Relaxed structures from a DFT study of Al on Zr's site in HfZrO4 (Cmmm)

They can include metastable forms and reference structures, such as a clean host or a free molecule. Learned potentials proposed many of the starting structures, and made any amorphous part.

A periodic cell (AlHf12O48Zr11, charge -1), relaxed in r2SCAN:
72
Lattice="6.855 -6.8707 0 -6.855 -6.8707 0 0 0 -9.7154" pbc="T T T"
Hf -3.427 -10.233 -9.693
Hf -6.784 -6.87 -9.705
Hf -0.072 -6.871 -9.701
O 2.071 -6.871 -9.714
O 4.788 -6.872 -9.714
Hf -3.426 -3.514 -9.691
O -4.727 -6.875 -9.609
O -2.127 -6.876 -9.61
O -0.013 -12.413 -8.1
Zr 0 -10.307 -8.1
O 3.429 -9.02 -8.1
O -3.427 -8.892 -8.098
O 0.016 -8.202 -8.098
Al -3.434 -6.888 -8.096
Zr 3.428 -6.873 -8.101
O 0.014 -5.543 -8.098
O -3.427 -4.846 -8.1
O 3.43 -4.721 -8.099
Zr 0 -3.433 -8.099
O -0.013 -1.329 -8.1
O -4.725 -6.875 -6.594
O -2.123 -6.876 -6.587
O -1.342 -10.293 -6.479
O 1.345 -10.321 -6.48
Hf -3.426 -10.237 -6.504
Hf -6.784 -6.871 -6.496
Hf -0.065 -6.872 -6.495
O 2.071 -6.871 -6.485
O 4.788 -6.872 -6.486
Hf -3.426 -3.513 -6.507
O -1.342 -3.449 -6.477
O 1.345 -3.423 -6.479
O 0.033 -12.42 -4.869
Zr 0.002 -10.306 -4.864
O 3.429 -8.996 -4.88
O -0.025 -8.194 -4.867
Zr -3.422 -6.872 -4.923
Zr 3.431 -6.874 -4.88
O -0.028 -5.549 -4.868
O 3.43 -4.747 -4.882
Zr 0.002 -3.436 -4.864
O 0.032 -1.322 -4.867
O -3.428 -8.977 -4.845
O -3.427 -4.766 -4.846
O -1.342 -10.328 -3.243
O 1.345 -10.289 -3.242
Hf 3.429 -10.278 -3.241
Hf -6.83 -6.871 -3.242
O -4.765 -6.872 -3.241
O -2.086 -6.872 -3.243
Hf -0.018 -6.872 -3.241
O 2.077 -6.869 -3.243
O 4.782 -6.87 -3.242
O 1.345 -3.458 -3.243
Hf 3.429 -3.467 -3.24
O -1.342 -3.416 -3.243
O 0.031 -12.42 -1.617
Zr 0.002 -10.305 -1.619
O -3.426 -8.978 -1.64
O 3.428 -8.995 -1.606
O -0.025 -8.194 -1.619
Zr -3.425 -6.872 -1.561
Zr 3.428 -6.874 -1.604
O -0.028 -5.55 -1.618
O -3.425 -4.767 -1.639
O 3.429 -4.747 -1.603
Zr 0.002 -3.437 -1.62
O 0.031 -1.322 -1.619
O -1.343 -10.292 -0.005
O 1.345 -10.321 -0.005
O -1.342 -3.449 -0.007
O 1.345 -3.422 -0.005

A periodic cell (AlHf12O48Zr11, charge +1), relaxed in r2SCAN:
72
Lattice="6.855 -6.8707 0 -6.855 -6.8707 0 0 0 -9.7154" pbc="T T T"
O 1.332 -10.279 -9.71
Hf 3.415 -10.311 -9.694
O -1.395 -10.245 -9.687
Hf -0.028 -6.856 -9.693
O 4.778 -6.878 -9.698
Hf 6.776 -6.935 -9.679
O -1.361 -3.426 -9.707
O -2.081 -6.724 -9.6
O -4.595 -7.244 -9.444
O -3.878 -8.374 -8.699
O 0.039 -12.423 -8.136
Zr -0.006 -10.301 -8.095
O 3.41 -8.982 -8.073
O 0.036 -8.192 -8.096
Zr 3.385 -6.874 -8.069
O 0.052 -5.538 -8.076
O -3.446 -4.807 -8.112
O 3.41 -4.621 -8.104
Zr -0.002 -3.445 -8.094
O -0.03 -1.336 -8.062
Al -3.279 -6.635 -8.039
O -2.106 -6.883 -6.619
O -4.688 -6.809 -6.591
O -1.397 -10.277 -6.493
O 1.329 -10.319 -6.467
Hf -0.033 -6.87 -6.483
Hf -6.748 -6.849 -6.488
O 4.8 -6.814 -6.494
Hf -3.442 -3.503 -6.486
O -1.356 -3.455 -6.477
O 1.366 -3.409 -6.472
O 2.108 -6.841 -6.447
Hf 3.405 -3.623 -6.308
Zr -0.015 -10.301 -4.852
O -3.428 -9.021 -4.878
O 3.431 -9.031 -4.857
O -0.016 -8.194 -4.867
Zr 3.521 -6.978 -4.855
Zr -3.454 -6.899 -4.949
O -0.005 -5.544 -4.863
O -3.429 -4.79 -4.852
Zr -0.025 -3.422 -4.858
O 0.052 -1.303 -4.858
O 0.044 -12.413 -4.849
O 3.426 -4.815 -4.79
O -2.049 -6.876 -3.269
Hf 0.05 -6.869 -3.253
Hf -3.447 -10.273 -3.201
O -1.359 -10.339 -3.224
O 1.324 -10.289 -3.227
Hf -6.77 -6.861 -3.215
O -4.701 -6.878 -3.224
O 2.117 -6.9 -3.246
O 4.819 -6.869 -3.21
Hf -3.454 -3.48 -3.229
O -1.371 -3.442 -3.243
O 1.335 -3.44 -3.239
O -3.412 -8.955 -1.662
Zr -0.018 -10.302 -1.599
O 3.432 -9 -1.617
O -0.043 -8.184 -1.607
Zr -3.226 -6.865 -1.63
Zr 3.422 -6.902 -1.625
O -0.016 -5.556 -1.633
O -3.484 -4.79 -1.585
O 3.413 -4.734 -1.603
Zr -0.031 -3.449 -1.624
O 0.031 -1.327 -1.607
O 0.106 -12.441 -1.54
Hf 3.377 -3.424 -0.064
O 2.096 -6.842 0
O 1.315 -3.466 -0.022

A periodic cell (AlHf12O48Zr11, charge +3), relaxed in r2SCAN:
72
Lattice="6.855 -6.8707 0 -6.855 -6.8707 0 0 0 -9.7154" pbc="T T T"
O 1.334 -10.277 -9.709
Hf 3.412 -10.306 -9.697
O -1.396 -10.245 -9.685
Hf -0.007 -6.859 -9.692
O 4.771 -6.88 -9.7
Hf 6.755 -6.919 -9.684
O -1.362 -3.414 -9.704
O -2.093 -6.751 -9.564
O -4.6 -7.246 -9.434
O -3.858 -8.333 -8.745
O 0.036 -12.419 -8.134
Zr -0.014 -10.309 -8.091
O 3.411 -8.981 -8.073
O 0.023 -8.19 -8.095
Zr 3.389 -6.873 -8.067
O 0.041 -5.534 -8.081
O -3.436 -4.804 -8.107
O 3.417 -4.638 -8.108
Zr -0.009 -3.434 -8.091
O -0.029 -1.329 -8.067
Al -3.277 -6.612 -8.013
O -2.1 -6.874 -6.608
O -4.678 -6.82 -6.617
O -1.396 -10.277 -6.487
O 1.332 -10.308 -6.47
Hf -0.025 -6.866 -6.473
Hf -6.763 -6.844 -6.493
O 4.803 -6.823 -6.491
Hf -3.443 -3.483 -6.477
O -1.356 -3.446 -6.471
O 1.371 -3.405 -6.484
O 2.102 -6.847 -6.449
Hf 3.41 -3.636 -6.315
O 0.055 -12.412 -4.854
O -3.434 -9.024 -4.885
O -0.019 -8.187 -4.86
Zr 3.515 -6.977 -4.852
Zr -3.451 -6.909 -4.946
O 0.001 -5.538 -4.863
O -3.435 -4.8 -4.858
Zr -0.014 -3.42 -4.854
O 0.069 -1.299 -4.861
Zr -0.014 -10.294 -4.85
O 3.433 -9.034 -4.846
O 3.425 -4.821 -4.791
O -2.052 -6.885 -3.274
Hf 0.051 -6.861 -3.251
Hf -3.444 -10.281 -3.21
O -1.359 -10.337 -3.228
O 1.329 -10.293 -3.225
Hf -6.78 -6.851 -3.214
O -4.7 -6.878 -3.214
O 2.109 -6.898 -3.242
O 4.821 -6.878 -3.215
Hf -3.452 -3.493 -3.228
O -1.369 -3.444 -3.244
O 1.336 -3.442 -3.232
O -3.408 -8.967 -1.662
Zr -3.241 -6.882 -1.651
Zr -0.022 -10.303 -1.604
O 3.428 -9.007 -1.622
O -0.052 -8.18 -1.603
Zr 3.422 -6.916 -1.631
O -0.036 -5.549 -1.616
O -3.465 -4.805 -1.573
O 3.416 -4.751 -1.612
Zr -0.037 -3.43 -1.623
O 0.034 -1.32 -1.606
O 0.098 -12.434 -1.545
Hf 3.386 -3.463 -0.085
O 2.09 -6.848 0.001
O 1.325 -3.45 -0.013

A periodic cell (AlHf12O48Zr11, atomic moments summing to 0.9 μB), relaxed in r2SCAN:
72
Lattice="6.855 -6.8707 0 -6.855 -6.8707 0 0 0 -9.7154" pbc="T T T"
O -1.343 -10.286 -9.714
Hf -3.423 -10.235 -9.695
Hf -6.79 -6.866 -9.701
Hf -0.058 -6.867 -9.703
O 2.072 -6.867 -9.709
O 4.788 -6.866 -9.71
Hf -3.424 -3.496 -9.697
O -4.725 -6.868 -9.598
O -2.124 -6.868 -9.602
O -0.011 -12.408 -8.095
Zr 0.004 -10.302 -8.096
O 3.431 -9.017 -8.097
O -3.425 -8.877 -8.096
O 0.015 -8.196 -8.097
Al -3.428 -6.87 -8.097
Zr 3.429 -6.866 -8.096
O 0.016 -5.538 -8.098
O -3.426 -4.856 -8.098
O 3.429 -4.715 -8.095
Zr 0.003 -3.431 -8.096
O -0.011 -1.325 -8.096
O -4.726 -6.868 -6.594
O -2.125 -6.866 -6.598
O -1.343 -10.291 -6.476
O 1.348 -10.315 -6.478
Hf -3.424 -10.237 -6.496
Hf -6.796 -6.867 -6.49
Hf -0.061 -6.866 -6.492
O 2.071 -6.867 -6.482
O 4.788 -6.866 -6.481
Hf -3.425 -3.497 -6.499
O -1.343 -3.447 -6.477
O 1.349 -3.418 -6.477
O 0.034 -12.415 -4.864
Zr 0.004 -10.302 -4.859
O 3.431 -8.992 -4.879
O -0.03 -8.189 -4.866
Zr -3.425 -6.867 -4.914
Zr 3.428 -6.867 -4.874
O -0.03 -5.545 -4.865
O 3.428 -4.743 -4.876
Zr 0.003 -3.432 -4.86
O 0.031 -1.319 -4.865
O -3.423 -8.969 -4.843
O -3.425 -4.764 -4.844
O -1.342 -10.322 -3.238
O 1.348 -10.281 -3.239
Hf 3.432 -10.272 -3.24
Hf -6.834 -6.867 -3.239
O -4.762 -6.869 -3.241
O -2.088 -6.867 -3.239
Hf -0.016 -6.867 -3.239
O 2.076 -6.867 -3.237
O 4.783 -6.866 -3.239
O 1.348 -3.45 -3.24
Hf 3.431 -3.462 -3.237
O -1.342 -3.411 -3.238
O 0.034 -12.416 -1.613
Zr 0.004 -10.303 -1.618
O -3.425 -8.968 -1.633
O 3.43 -8.992 -1.599
O -0.027 -8.19 -1.613
Zr -3.426 -6.866 -1.564
Zr 3.431 -6.867 -1.601
O -0.027 -5.544 -1.613
O -3.424 -4.764 -1.634
O 3.43 -4.743 -1.599
Zr 0.004 -3.431 -1.617
O 0.034 -1.318 -1.612
O 1.349 -10.317 -0.001
O -1.343 -3.446 0
O 1.349 -3.415 0

A periodic cell (AlHf12O48Zr11, charge +2, atomic moments summing to 0.9 μB), relaxed in r2SCAN:
72
Lattice="6.855 -6.8707 0 -6.855 -6.8707 0 0 0 -9.7154" pbc="T T T"
O -1.35 -10.308 -9.714
O 1.355 -10.306 -9.713
Hf -3.426 -10.241 -9.69
Hf -3.426 -3.505 -9.691
O -1.351 -3.433 -9.712
O -4.176 -6.855 -9.535
O -2.663 -6.864 -9.538
O 0.042 -12.43 -8.143
Zr -0.001 -10.305 -8.098
O 3.429 -9.006 -8.105
O -0.037 -8.18 -8.144
O -0.037 -5.559 -8.142
O 3.429 -4.735 -8.104
Zr 0.004 -3.435 -8.098
O 0.042 -1.31 -8.144
O -3.426 -8.879 -8.034
Zr 3.429 -6.872 -8.043
O -3.422 -4.861 -8.033
Al -3.423 -6.907 -7.817
O -4.741 -6.874 -6.567
O -2.11 -6.876 -6.564
Hf -3.427 -10.284 -6.469
O -1.343 -10.313 -6.482
O 1.347 -10.298 -6.486
Hf -6.809 -6.87 -6.499
Hf -0.043 -6.871 -6.498
O 2.07 -6.871 -6.493
O 4.789 -6.87 -6.494
Hf -3.426 -3.457 -6.469
O -1.344 -3.428 -6.484
O 1.346 -3.444 -6.484
Zr -3.427 -6.868 -4.964
O 0.028 -12.426 -4.877
Zr 0.002 -10.305 -4.859
O 3.429 -8.971 -4.854
O -0.019 -8.186 -4.876
Zr 3.43 -6.87 -4.881
O -0.023 -5.555 -4.877
O 3.429 -4.766 -4.855
Zr 0.003 -3.435 -4.859
O 0.025 -1.315 -4.877
O -3.427 -8.976 -4.843
O -3.426 -4.764 -4.842
O -4.775 -6.87 -3.318
O -2.073 -6.87 -3.324
Hf 0.012 -6.87 -3.263
Hf 6.849 -6.87 -3.263
O -1.341 -10.337 -3.232
O 1.344 -10.274 -3.231
Hf 3.429 -10.27 -3.233
O 2.078 -6.869 -3.239
O 4.783 -6.869 -3.24
O 1.344 -3.466 -3.231
Hf 3.429 -3.466 -3.235
O -1.341 -3.402 -3.232
Zr -3.42 -6.87 -1.864
Zr 3.43 -6.87 -1.67
O 0.084 -12.44 -1.594
Zr 0.001 -10.306 -1.618
O 3.43 -8.984 -1.585
O -3.426 -8.949 -1.635
O -0.08 -8.172 -1.594
O -0.082 -5.568 -1.595
O -3.424 -4.789 -1.638
O 3.43 -4.753 -1.585
Zr 0 -3.433 -1.618
O 0.083 -1.3 -1.594
Hf 0.182 -6.869 -0.004
O 2.108 -6.869 -0.006
O 4.751 -6.869 -0.005
Hf 6.677 -6.87 -0.003
O 1.354 -3.437 0

A periodic cell (AlHf12O48Zr11, charge +2, atomic moments summing to 0.9 μB), relaxed in r2SCAN:
72
Lattice="6.855 -6.8707 0 -6.855 -6.8707 0 0 0 -9.7154" pbc="T T T"
O -1.394 -10.252 -9.689
O 1.333 -10.278 -9.714
Hf 3.414 -10.305 -9.701
Hf 0.027 -6.87 -9.695
O 4.762 -6.875 -9.705
Hf 6.742 -6.924 -9.69
O -1.361 -3.422 -9.708
O -2.111 -6.768 -9.535
O -4.593 -7.217 -9.447
O -3.849 -8.278 -8.748
O 0.037 -12.428 -8.139
Zr -0.007 -10.313 -8.095
O 3.414 -8.988 -8.075
O 0.025 -8.192 -8.103
Zr 3.391 -6.885 -8.064
O 0.038 -5.544 -8.092
O -3.437 -4.804 -8.113
O 3.415 -4.633 -8.111
Zr -0.01 -3.441 -8.096
O -0.027 -1.329 -8.076
Al -3.289 -6.588 -7.986
O -2.113 -6.882 -6.618
O -4.679 -6.823 -6.623
O -1.392 -10.277 -6.494
O 1.332 -10.315 -6.474
Hf -6.761 -6.854 -6.49
Hf -0.031 -6.87 -6.48
O 2.1 -6.846 -6.457
O 4.799 -6.822 -6.492
Hf -3.439 -3.492 -6.476
O -1.351 -3.458 -6.475
O 1.374 -3.402 -6.491
Hf 3.415 -3.637 -6.32
Zr -3.46 -6.911 -4.96
O 0.058 -12.417 -4.857
Zr -0.006 -10.302 -4.852
O -3.432 -9.03 -4.886
O -0.02 -8.189 -4.864
Zr 3.509 -6.984 -4.86
O -0.005 -5.549 -4.864
O -3.435 -4.805 -4.86
Zr -0.011 -3.426 -4.86
O 0.065 -1.306 -4.864
O 3.431 -9.04 -4.85
O 3.424 -4.824 -4.798
O -2.058 -6.887 -3.28
Hf 0.043 -6.867 -3.251
Hf -3.44 -10.285 -3.221
O -1.356 -10.346 -3.231
O 1.332 -10.296 -3.224
Hf -6.785 -6.86 -3.224
O -4.706 -6.889 -3.222
O 2.106 -6.904 -3.244
O 4.814 -6.884 -3.22
Hf -3.446 -3.503 -3.233
O 1.338 -3.452 -3.231
O -1.363 -3.447 -3.246
O -3.401 -8.976 -1.658
Zr -3.263 -6.889 -1.693
Zr -0.016 -10.309 -1.607
O 3.432 -9.018 -1.627
O -0.063 -8.184 -1.6
Zr 3.422 -6.934 -1.64
O -0.054 -5.56 -1.609
O -3.454 -4.819 -1.571
O 3.419 -4.764 -1.623
Zr -0.035 -3.436 -1.623
O 0.033 -1.324 -1.606
O 0.106 -12.443 -1.548
Hf 3.391 -3.494 -0.099
O 2.1 -6.853 -0.005
O 1.335 -3.447 -0.015

A periodic cell (AlHf24O96Zr23, charge -1), relaxed in r2SCAN:
144
Lattice="-13.71 0 0 -6.855 -6.8707 9.7154 -6.855 6.8707 9.7154" pbc="T T T"
Hf -13.643 0 0.022
Hf -6.923 0 0.022
O -4.787 0 0.002
O -2.068 -0.001 0.002
O -11.581 -0.002 0.134
O -8.984 -0.002 0.133
Al -10.286 -0.011 1.621
Zr -3.427 -0.001 1.62
O -11.581 -0.002 3.104
O -8.983 -0.003 3.107
O -15.777 -0.001 3.237
Hf -13.643 -0.001 3.217
Hf -6.921 -0.001 3.217
O -4.787 0 3.237
Zr -10.281 0 4.745
O -13.684 -1.322 4.844
O -6.879 -1.322 4.845
Zr -3.427 -0.001 4.833
O -13.684 1.321 4.844
O -6.881 1.321 4.844
O -10.283 -2.104 4.86
O -3.428 -2.117 4.859
O -10.283 2.103 4.86
O -3.427 2.116 4.859
O -11.624 0 6.437
O -8.94 -0.001 6.436
Hf -17.137 -3.423 6.493
O -15.054 -3.426 6.476
O -12.365 -3.446 6.479
Hf -10.282 -3.448 6.463
O -8.2 -3.445 6.479
O -5.51 -3.427 6.476
O -15.788 0 6.473
Hf -13.699 0 6.466
Hf -6.865 0 6.466
O -4.777 0 6.473
Hf -17.137 3.422 6.493
O -15.055 3.425 6.476
O -12.365 3.444 6.479
Hf -10.282 3.448 6.462
O -8.2 3.445 6.479
O -5.51 3.425 6.476
Zr -10.283 0 8.05
O -13.736 -5.549 8.111
O -6.829 -5.55 8.111
O -17.137 -4.768 8.096
O -10.282 -4.755 8.097
Zr -13.714 -3.435 8.1
Zr -6.851 -3.435 8.1
O -17.138 -2.123 8.116
O -10.282 -2.113 8.086
O -13.703 -1.322 8.091
O -6.861 -1.322 8.091
Zr -17.137 -0.001 8.095
O -13.704 1.321 8.091
O -6.861 1.321 8.091
O -17.137 2.122 8.116
O -10.282 2.113 8.086
Zr -13.714 3.435 8.099
Zr -6.851 3.435 8.099
O -17.138 4.767 8.095
O -10.283 4.754 8.097
O -13.735 5.549 8.111
O -6.83 5.549 8.111
Hf -17.137 -3.508 9.75
O -19.222 -3.44 9.719
O -15.053 -3.44 9.719
O -12.363 -3.426 9.713
Hf -10.283 -3.431 9.712
O -8.203 -3.426 9.712
O -18.487 0 9.721
O -15.788 0 9.721
Hf -13.702 0 9.713
O -11.624 0 9.703
O -8.941 -0.001 9.703
Hf -6.863 0 9.713
O -19.222 3.439 9.72
O -15.053 3.44 9.719
O -12.362 3.425 9.712
Hf -10.282 3.431 9.712
O -8.202 3.425 9.712
Hf -17.137 3.505 9.748
O -20.587 -5.54 11.335
O -13.688 -5.54 11.335
O -17.137 -4.847 11.335
O -10.282 -4.751 11.335
Zr -20.567 -3.436 11.335
Zr -13.708 -3.436 11.335
O -17.137 -2.142 11.335
O -10.283 -2.109 11.335
O -20.574 -1.322 11.335
O -13.701 -1.322 11.335
Zr -17.137 -0.001 11.335
Zr -10.282 -0.001 11.335
O -20.575 1.321 11.335
O -13.701 1.321 11.335
O -17.137 2.142 11.335
O -10.282 2.108 11.335
Zr -20.568 3.436 11.335
Zr -13.707 3.436 11.335
O -17.138 4.85 11.336
O -10.283 4.75 11.335
O -20.587 5.539 11.335
O -13.687 5.539 11.335
Hf -17.137 -3.508 12.921
O -18.486 0 12.949
O -15.789 0 12.95
Hf -17.137 3.505 12.923
O -21.912 -3.426 12.958
O -19.222 -3.44 12.951
O -15.053 -3.44 12.951
O -12.362 -3.426 12.958
Hf -10.282 -3.432 12.958
O -22.65 -0.001 12.967
Hf -20.572 -0.001 12.957
Hf -13.702 0 12.957
O -11.624 0 12.967
O -21.912 3.425 12.958
O -19.222 3.439 12.951
O -15.053 3.44 12.951
O -12.362 3.425 12.958
Hf -10.282 3.431 12.958
Zr -20.561 -3.435 14.571
Zr -13.714 -3.435 14.571
O -23.993 -2.114 14.585
O -17.137 -2.123 14.555
O -20.571 -1.322 14.579
O -13.703 -1.322 14.579
Zr -23.993 0 14.621
Zr -17.137 -0.001 14.576
O -20.572 1.321 14.579
O -13.704 1.321 14.579
O -23.992 2.113 14.585
O -17.137 2.122 14.554
Zr -20.561 3.435 14.571
Zr -13.714 3.435 14.571
O -22.65 -0.001 16.234
Hf -20.575 0 16.205
O -18.487 0 16.197
O -15.788 0 16.197
Hf -13.699 0 16.204
O -11.624 0 16.234
Zr -17.138 -0.001 17.837
Zr -23.992 0 17.926

A periodic cell (AlHf24O96Zr23, charge +1), relaxed in r2SCAN:
144
Lattice="-13.71 0 0 -6.855 -6.8707 9.7154 -6.855 6.8707 9.7154" pbc="T T T"
Zr -3.448 -0.011 1.651
Al -10.134 0.235 1.679
O -8.958 -0.021 3.083
O -11.539 0.055 3.117
O -15.758 0.008 3.225
Hf -13.605 0.011 3.22
Hf -6.879 0.001 3.224
O -4.765 -0.017 3.253
O -10.275 -2.154 4.85
O -13.663 -1.314 4.841
O -6.876 -1.327 4.842
Zr -17.094 -0.008 4.844
Zr -10.28 -0.03 4.758
O -13.669 1.325 4.845
O -6.873 1.317 4.845
O -3.419 2.109 4.839
Zr -13.717 -3.424 4.862
Zr -6.856 -3.431 4.862
O -17.122 -2.124 4.866
O -10.266 2.084 4.851
O -11.603 -0.013 6.434
O -8.929 -0.024 6.439
Hf -17.143 3.438 6.429
O -8.191 -3.46 6.498
Hf -17.136 -3.444 6.479
O -15.051 -3.436 6.48
O -12.348 -3.43 6.476
O -5.505 -3.432 6.467
O -15.77 0.006 6.48
Hf -13.682 0.011 6.469
Hf -6.85 -0.009 6.464
O -4.756 0.001 6.468
O -15.056 3.427 6.463
O -12.366 3.449 6.491
Hf -10.287 3.401 6.48
O -8.209 3.434 6.463
O -5.513 3.422 6.472
Hf -10.271 -3.406 6.555
O -17.111 4.778 8.027
O -13.693 -5.537 8.087
O -17.171 -4.784 8.123
O -10.27 -4.763 8.112
Zr -13.693 -3.421 8.098
Zr -6.824 -3.45 8.108
O -17.122 -2.119 8.1
O -10.269 -2.109 8.122
O -13.693 -1.309 8.092
O -6.833 -1.337 8.091
Zr -17.128 -0.02 8.082
Zr -10.264 0.01 8.056
O -13.705 1.338 8.093
O -6.864 1.305 8.087
O -17.143 2.133 8.084
O -10.275 2.107 8.097
Zr -6.881 3.407 8.083
Zr -13.733 3.452 8.096
O -10.277 4.747 8.089
O -6.823 5.529 8.106
O -13.752 5.571 8.108
O -6.737 -5.586 8.169
Hf -17.178 3.442 9.612
O -11.614 -6.865 9.712
Hf -13.722 -6.838 9.735
O -19.197 -3.41 9.723
Hf -17.117 -3.441 9.727
O -15.04 -3.429 9.714
O -12.348 -3.425 9.713
Hf -10.268 -3.445 9.744
O -8.184 -3.448 9.713
Hf -20.559 -0.018 9.71
O -18.466 0.025 9.717
O -15.786 0.031 9.719
Hf -13.687 0.014 9.714
O -11.611 0.008 9.702
O -8.923 -0.003 9.701
O -19.241 3.396 9.691
O -12.38 3.434 9.708
Hf -10.294 3.437 9.72
O -8.209 3.436 9.719
O -15.098 3.506 9.738
O -8.921 6.836 9.724
Hf -6.931 6.795 9.745
O -15.786 -6.718 9.837
O -18.301 6.494 9.986
O -17.578 5.373 10.727
O -20.514 -5.567 11.288
O -17.139 -4.808 11.315
O -10.273 -4.765 11.337
Zr -20.548 -3.444 11.334
Zr -13.69 -3.421 11.335
O -17.123 -2.106 11.347
O -10.266 -2.11 11.335
O -20.544 -1.328 11.339
O -13.698 -1.307 11.337
Zr -17.131 0.013 11.326
Zr -10.259 0.005 11.318
O -20.555 1.312 11.332
O -13.704 1.337 11.336
O -10.282 2.113 11.334
O -17.139 2.256 11.323
Zr -20.566 3.412 11.331
Zr -13.714 3.449 11.332
O -10.288 4.751 11.339
O -13.678 5.555 11.323
O -13.65 -5.529 11.352
O -20.585 5.519 11.359
Hf -17.13 -3.495 12.937
O -21.896 -3.442 12.948
O -15.05 -3.437 12.944
Hf -10.269 -3.437 12.945
O -15.778 0.047 12.948
O -15.1 3.475 12.938
O -19.205 -3.444 12.953
O -12.351 -3.419 12.958
O -22.633 0.006 12.961
Hf -20.555 -0.001 12.956
O -18.45 0.045 12.964
Hf -13.685 0.01 12.957
O -11.611 0.01 12.952
O -21.905 3.415 12.958
O -19.191 3.449 12.95
O -12.374 3.431 12.96
Hf -10.283 3.429 12.956
Hf -17.15 3.246 13.135
Zr -20.556 -3.435 14.571
Zr -13.707 -3.437 14.566
O -17.126 -2.15 14.559
O -10.272 -2.106 14.558
O -20.538 -1.32 14.573
O -13.686 -1.314 14.581
Zr -17.081 -0.102 14.584
Zr -10.295 0.006 14.574
O -20.537 1.33 14.574
O -13.688 1.326 14.588
O -23.989 2.109 14.58
O -17.122 2.056 14.656
O -22.605 0.013 16.194
Hf -20.511 0.01 16.188
O -18.449 -0.03 16.188
O -15.751 -0.01 16.213
Hf -13.642 -0.003 16.214
O -11.569 0.002 16.245
Zr -23.798 -0.003 17.831
Zr -17.138 -0.014 17.815

A periodic cell (AlHf12O48Zr11, charge +1), relaxed in HSE06:
72
Lattice="6.855 -6.8707 0 -6.855 -6.8707 0 0 0 -9.7154" pbc="T T T"
O -1.377 -10.251 -9.688
O 1.321 -10.286 -9.711
Hf 3.418 -10.314 -9.697
Hf -0.03 -6.856 -9.695
O 4.76 -6.877 -9.699
Hf 6.76 -6.931 -9.681
O 2.109 -6.847 -9.712
O -1.346 -3.427 -9.71
O -2.09 -6.725 -9.619
O -4.584 -7.251 -9.441
O -3.891 -8.347 -8.699
O 0.029 -12.417 -8.132
Zr -0.005 -10.302 -8.095
O 3.413 -8.981 -8.075
O 0.036 -8.2 -8.096
Zr 3.387 -6.888 -8.066
O 0.055 -5.531 -8.078
O -3.444 -4.809 -8.111
O 3.414 -4.636 -8.103
Zr -0.001 -3.445 -8.093
O -0.039 -1.342 -8.063
Al -3.276 -6.634 -8.036
O -2.112 -6.88 -6.613
O -4.682 -6.803 -6.57
O -1.384 -10.278 -6.493
O 1.316 -10.32 -6.466
Hf -0.032 -6.871 -6.484
Hf -6.748 -6.849 -6.486
O 2.12 -6.848 -6.452
O 4.781 -6.823 -6.489
Hf -3.442 -3.501 -6.484
O -1.341 -3.457 -6.475
O 1.357 -3.409 -6.473
Hf 3.407 -3.626 -6.314
Zr -0.015 -10.301 -4.851
O -3.425 -9.011 -4.883
O 3.434 -9.02 -4.858
O -0.015 -8.2 -4.864
Zr 3.514 -6.973 -4.855
Zr -3.45 -6.895 -4.947
O -0.004 -5.538 -4.862
O -3.423 -4.793 -4.85
Zr -0.022 -3.423 -4.857
O 0.046 -1.312 -4.858
O 0.035 -12.405 -4.849
O 3.428 -4.815 -4.797
O -2.058 -6.875 -3.259
Hf -3.442 -10.27 -3.204
O -1.345 -10.337 -3.225
O 1.315 -10.289 -3.229
Hf -6.775 -6.861 -3.217
O -4.697 -6.88 -3.231
Hf 0.05 -6.868 -3.249
O 2.128 -6.899 -3.243
O 4.799 -6.875 -3.211
Hf -3.45 -3.475 -3.23
O -1.354 -3.439 -3.241
O 1.327 -3.439 -3.24
O -3.404 -8.949 -1.658
Zr -0.014 -10.301 -1.601
O 3.431 -8.992 -1.616
O -0.037 -8.192 -1.608
Zr -3.234 -6.865 -1.639
Zr 3.417 -6.903 -1.625
O -0.011 -5.545 -1.631
O -3.481 -4.796 -1.591
O 3.413 -4.74 -1.603
Zr -0.024 -3.447 -1.623
O 0.028 -1.333 -1.607
O 0.092 -12.433 -1.547
Hf 3.383 -3.431 -0.062
O 1.31 -3.46 -0.018

A periodic cell (AlHf12O48Zr11, charge -1), relaxed in HSE06:
72
Lattice="6.855 -6.8707 0 -6.855 -6.8707 0 0 0 -9.7154" pbc="T T T"
Hf -3.427 -10.233 -9.693
Hf -6.784 -6.87 -9.705
Hf -0.072 -6.871 -9.701
O 2.084 -6.871 -9.714
O 4.775 -6.872 -9.714
Hf -3.426 -3.514 -9.691
O -4.714 -6.875 -9.609
O -2.139 -6.876 -9.61
O -0.013 -12.406 -8.1
Zr 0 -10.307 -8.1
O 3.429 -9.014 -8.1
O -3.427 -8.885 -8.098
O 0.016 -8.209 -8.098
Al -3.434 -6.888 -8.096
Zr 3.428 -6.873 -8.101
O 0.014 -5.536 -8.098
O -3.427 -4.853 -8.1
O 3.43 -4.727 -8.1
Zr 0 -3.433 -8.099
O -0.013 -1.335 -8.1
O -4.713 -6.875 -6.594
O -2.136 -6.876 -6.587
O -1.33 -10.293 -6.479
O 1.333 -10.321 -6.48
Hf -3.426 -10.237 -6.504
Hf -6.784 -6.871 -6.496
Hf -0.065 -6.872 -6.495
O 2.084 -6.871 -6.485
O 4.776 -6.872 -6.486
Hf -3.426 -3.513 -6.507
O -1.33 -3.449 -6.477
O 1.333 -3.423 -6.479
O 0.032 -12.413 -4.869
Zr 0.002 -10.306 -4.864
O 3.429 -8.989 -4.88
O -0.025 -8.201 -4.867
Zr -3.422 -6.872 -4.923
Zr 3.431 -6.874 -4.88
O -0.028 -5.543 -4.868
O 3.43 -4.754 -4.882
Zr 0.002 -3.436 -4.864
O 0.032 -1.329 -4.867
O -3.428 -8.97 -4.845
O -3.427 -4.773 -4.846
O -1.33 -10.328 -3.243
O 1.332 -10.289 -3.242
Hf 3.429 -10.278 -3.241
Hf -6.83 -6.871 -3.242
O -4.752 -6.872 -3.241
O -2.099 -6.872 -3.243
Hf -0.018 -6.872 -3.241
O 2.09 -6.869 -3.243
O 4.77 -6.87 -3.242
O 1.333 -3.458 -3.243
Hf 3.429 -3.467 -3.24
O -1.33 -3.416 -3.243
O 0.031 -12.413 -1.617
Zr 0.002 -10.305 -1.619
O -3.426 -8.971 -1.64
O 3.428 -8.988 -1.606
O -0.025 -8.201 -1.619
Zr -3.425 -6.872 -1.561
Zr 3.428 -6.874 -1.603
O -0.028 -5.543 -1.618
O -3.425 -4.774 -1.639
O 3.429 -4.754 -1.603
Zr 0.002 -3.437 -1.62
O 0.031 -1.329 -1.619
O -1.33 -10.292 -0.005
O 1.332 -10.321 -0.005
O -1.329 -3.449 -0.007
O 1.332 -3.422 -0.005
